Relaxed structures: Nb3CN2

Films of Nb3CN2 with (010) faces were cut to different thicknesses. Each has the bulk's composition, and bare surfaces. The in-plane lattice was held at the bulk's, and all atoms relaxed.

The (010) surface of Nb3CN2 (Immm), 4.4 Å film, relaxed in PBE (VASP):
12
Lattice="9.5254 0 0 0 3.1315 0 0 0 15.2129" pbc="T T F"
C 4.763 1.566 6.279
N 1.563 1.566 6.48
N 7.963 1.566 6.48
Nb 3.276 0 6.613
Nb 6.249 0 6.613
Nb 0 0 6.668
Nb 4.763 1.566 8.545
Nb 1.486 1.566 8.6
Nb 8.039 1.566 8.6
N 3.2 0 8.733
N 6.325 0 8.733
C 0 0 8.934

The (010) surface of Nb3CN2 (Immm), 6.6 Å film, relaxed in PBE (VASP):
18
Lattice="9.5254 0 0 0 3.1315 0 0 0 17.4259" pbc="T T F"
N 1.562 1.566 6.425
C 4.763 1.566 6.362
N 7.964 1.566 6.425
Nb 0 0 6.652
Nb 3.247 0 6.651
Nb 6.279 0 6.651
C 0 0 8.713
N 3.148 0 8.713
N 6.377 0 8.713
Nb 1.528 1.566 8.713
Nb 4.763 1.566 8.713
Nb 7.998 1.566 8.713
Nb 0 0 10.774
Nb 3.247 0 10.775
Nb 6.279 0 10.775
N 1.562 1.566 11.001
N 7.964 1.566 11.001
C 4.763 1.566 11.064

The (010) surface of Nb3CN2 (Immm), 8.9 Å film, relaxed in PBE (VASP):
24
Lattice="9.5254 0 0 0 3.1315 0 0 0 19.6388" pbc="T T F"
C 4.763 1.566 6.309
N 1.557 1.566 6.387
N 7.969 1.566 6.387
Nb 0 0 6.624
Nb 3.248 0 6.614
Nb 6.277 0 6.614
Nb 1.516 1.566 8.633
Nb 4.763 1.566 8.643
Nb 8.009 1.566 8.633
N 3.162 0 8.714
N 6.363 0 8.714
C 0 0 8.756
N 1.6 1.566 10.925
C 4.763 1.566 10.883
N 7.925 1.566 10.925
Nb 0 0 10.996
Nb 3.247 0 11.006
Nb 6.279 0 11.006
Nb 1.515 1.566 13.025
Nb 4.763 1.566 13.015
Nb 8.011 1.566 13.025
C 0 0 13.329
N 3.206 0 13.252
N 6.319 0 13.252
